Relaxed structures: Pb2MoO5

In Pb2MoO5, a fraction x of the Mo atoms was replaced by W. Every composition used one cell of 16 atoms with 2 of these sites, and the atoms and the lattice relaxed.

Pb2MoO5 (C2/m), relaxed in PBE (VASP):
{"group": "C2/m", "cell": {"a": 14.378, "b": 5.94, "c": 7.511, "beta": 112.0}, "sites": [["Mo", "4i", 0.1728, 0, 0.6551], ["O", "4g", 0, 0.2524, 0], ["O", "4i", 0.1007, 0, 0.4007], ["O", "4i", 0.1964, 0.5, 0.2994], ["O", "8j", 0.1448, 0.2394, 0.7676], ["Pb", "4i", 0.0107, 0.5, 0.2498], ["Pb", "4i", 0.1348, 0, 0.1041]]}

Pb2MoO5 (C2/m), relaxed in r2SCAN (VASP):
{"group": "C2/m", "cell": {"a": 14.162, "b": 5.791, "c": 7.316, "beta": 113.38}, "sites": [["Mo", "4i", 0.1687, 0, 0.6613], ["O", "4g", 0, 0.2531, 0], ["O", "4i", 0.0886, 0, 0.4012], ["O", "4i", 0.2005, 0.5, 0.3049], ["O", "8j", 0.1454, 0.2428, 0.7827], ["Pb", "4i", 0.0118, 0.5, 0.2553], ["Pb", "4i", 0.1367, 0, 0.1134]]}

Pb4MoWO10 (Cm), relaxed in r2SCAN (VASP):
{"group": "Cm", "cell": {"a": 14.182, "b": 5.799, "c": 7.325, "beta": 113.3}, "sites": [["Mo", "2a", 0.3313, 0.5, 0.3387], ["O", "2a", 0.0873, 0, 0.3995], ["O", "2a", 0.2009, 0.5, 0.3064], ["O", "2a", 0.3002, 0, 0.6949], ["O", "2a", 0.4116, 0.5, 0.5982], ["O", "4b", 0.0002, 0.2532, 0.9998], ["O", "4b", 0.1453, 0.245, 0.7841], ["O", "4b", 0.3544, 0.2575, 0.2173], ["Pb", "2a", 0.0113, 0.5, 0.254], ["Pb", "2a", 0.1365, 0, 0.1136], ["Pb", "2a", 0.364, 0.5, 0.8867], ["Pb", "2a", 0.4887, 0, 0.7445], ["W", "2a", 0.1684, 0, 0.6611]]}

Pb2WO5 (C2/m), relaxed in PBE (VASP):
{"group": "C2/m", "cell": {"a": 14.412, "b": 5.961, "c": 7.54, "beta": 111.71}, "sites": [["O", "4g", 0, 0.2524, 0], ["O", "4i", 0.0993, 0, 0.3999], ["O", "4i", 0.196, 0.5, 0.3017], ["O", "8j", 0.1448, 0.241, 0.7691], ["Pb", "4i", 0.0092, 0.5, 0.248], ["Pb", "4i", 0.1338, 0, 0.1041], ["W", "4i", 0.1726, 0, 0.6547]]}

Pb2WO5 (C2/m), relaxed in r2SCAN (VASP):
{"group": "C2/m", "cell": {"a": 14.203, "b": 5.807, "c": 7.337, "beta": 113.22}, "sites": [["O", "4g", 0, 0.2532, 0], ["O", "4i", 0.0871, 0, 0.4], ["O", "4i", 0.2003, 0.5, 0.3064], ["O", "8j", 0.1452, 0.2447, 0.7839], ["Pb", "4i", 0.0109, 0.5, 0.2542], ["Pb", "4i", 0.1358, 0, 0.1133], ["W", "4i", 0.1683, 0, 0.6609]]}
